Relaxed structures: NbCd3

Films of NbCd3 with (111) faces were cut to different thicknesses. Each has the bulk's composition, and bare surfaces. The in-plane lattice was held at the bulk's, and all atoms relaxed.

NbCd3 (Pm-3m), relaxed in PBEsol:
{"group": "Pm-3m", "cell": {"a": 4.231}, "sites": [["Cd", "3c", 0, 0.5, 0.5], ["Nb", "1a", 0, 0, 0]]}

The (111) surface of NbCd3 (Pm-3m), 4.9 Å film, relaxed in PBEsol:
8
Lattice="5.9834 0 0 -2.9917 5.1818 0 0 0 15.4431" pbc="T T F"
Cd 0 1.643 6.239
Cd -1.569 4.36 6.239
Cd 1.569 4.36 6.239
Nb 2.992 1.727 7.067
Nb 0 3.455 8.376
Cd 1.423 0.822 9.204
Cd 4.56 0.822 9.204
Cd 2.992 3.539 9.204

The (111) surface of NbCd3 (Pm-3m), 4.9 Å film, relaxed in r2SCAN:
8
Lattice="6.0408 0 0 -3.0204 5.2315 0 0 0 15.4431" pbc="T T F"
Cd 0 1.655 6.22
Cd -1.587 4.404 6.22
Cd 1.587 4.404 6.22
Nb 3.02 1.744 7.066
Nb 0 3.488 8.377
Cd 1.434 0.828 9.223
Cd 4.607 0.828 9.223
Cd 3.02 3.576 9.223

The (111) surface of NbCd3 (Pm-3m), 7.3 Å film, relaxed in PBEsol:
12
Lattice="5.9834 0 0 -2.9917 5.1818 0 0 0 17.8861" pbc="T T F"
Cd 0 1.721 6.422
Cd -1.501 4.321 6.422
Cd 1.501 4.321 6.422
Nb 2.992 1.727 6.627
Cd 1.496 0.864 8.943
Cd 4.488 0.864 8.943
Nb 0 3.455 8.943
Cd 2.992 3.455 8.943
Nb 0 0 11.259
Cd 2.992 0.006 11.464
Cd 1.501 2.588 11.464
Cd 4.482 2.588 11.464

The (111) surface of NbCd3 (Pm-3m), 7.3 Å film, relaxed in r2SCAN:
12
Lattice="6.0408 0 0 -3.0204 5.2315 0 0 0 17.8861" pbc="T T F"
Cd 0 1.741 6.388
Cd -1.513 4.361 6.388
Cd 1.513 4.361 6.388
Nb 3.02 1.744 6.615
Cd 1.51 0.872 8.943
Cd 4.531 0.872 8.943
Nb 0 3.488 8.943
Cd 3.02 3.488 8.943
Nb 0 0 11.271
Cd 3.02 0.003 11.498
Cd 1.513 2.614 11.498
Cd 4.528 2.614 11.498

The (111) surface of NbCd3 (Pm-3m), 9.8 Å film, relaxed in PBEsol:
16
Lattice="5.9834 0 0 -2.9917 5.1818 0 0 0 20.3292" pbc="T T F"
Cd 0 1.677 6.321
Cd -1.54 4.344 6.321
Cd 1.54 4.344 6.321
Nb 2.992 1.727 6.861
Nb 0 3.455 8.611
Cd 1.433 0.827 9.025
Cd 4.55 0.827 9.025
Cd 2.992 3.527 9.025
Cd -1.433 2.627 11.304
Cd 1.433 2.627 11.304
Cd 0 5.109 11.304
Nb 0 0 11.718
Nb 2.992 1.727 13.468
Cd 0 1.778 14.009
Cd -1.452 4.293 14.009
Cd 1.452 4.293 14.009

The (111) surface of NbCd3 (Pm-3m), 9.8 Å film, relaxed in r2SCAN:
16
Lattice="6.0408 0 0 -3.0204 5.2315 0 0 0 20.3292" pbc="T T F"
Cd 0 1.693 6.271
Cd -1.554 4.385 6.271
Cd 1.554 4.385 6.271
Nb 3.02 1.744 6.837
Nb 0 3.488 8.598
Cd 1.445 0.834 9.014
Cd 4.596 0.834 9.014
Cd 3.02 3.563 9.014
Cd -1.445 2.654 11.315
Cd 1.445 2.654 11.315
Cd 0 5.156 11.315
Nb 0 0 11.731
Nb 3.02 1.744 13.492
Cd 0 1.794 14.058
Cd -1.466 4.334 14.058
Cd 1.466 4.334 14.058

The (111) surface of NbCd3 (Pm-3m), 12.2 Å film, relaxed in PBEsol:
20
Lattice="5.9834 0 0 -2.9917 5.1818 0 0 0 22.7722" pbc="T T F"
Cd 0 1.714 6.403
Cd -1.507 4.325 6.403
Cd 1.507 4.325 6.403
Nb 2.992 1.727 6.67
Nb 0 3.455 8.887
Cd 1.482 0.856 8.958
Cd 4.502 0.856 8.958
Cd 2.992 3.471 8.958
Nb 0 0 11.386
Cd 2.992 0 11.386
Cd -1.496 2.591 11.386
Cd 1.496 2.591 11.386
Cd 0 1.711 13.814
Cd -1.51 4.326 13.814
Cd 1.51 4.326 13.814
Nb 2.992 1.727 13.885
Nb 0 3.455 16.102
Cd 1.485 0.857 16.369
Cd 4.499 0.857 16.369
Cd 2.992 3.467 16.369

The (111) surface of NbCd3 (Pm-3m), 12.2 Å film, relaxed in r2SCAN:
20
Lattice="6.0408 0 0 -3.0204 5.2315 0 0 0 22.7722" pbc="T T F"
Cd 0 1.733 6.335
Cd -1.519 4.365 6.335
Cd 1.519 4.365 6.335
Nb 3.02 1.744 6.646
Cd 1.493 0.862 8.937
Cd 4.548 0.862 8.937
Nb 0 3.488 8.852
Cd 3.02 3.507 8.937
Nb 0 0 11.386
Cd 3.02 0 11.386
Cd -1.51 2.616 11.386
Cd 1.51 2.616 11.386
Cd 0 1.724 13.835
Cd -1.527 4.369 13.835
Cd 1.527 4.369 13.835
Nb 3.02 1.744 13.92
Nb 0 3.488 16.126
Cd 1.501 0.867 16.437
Cd 4.54 0.867 16.437
Cd 3.02 3.498 16.437
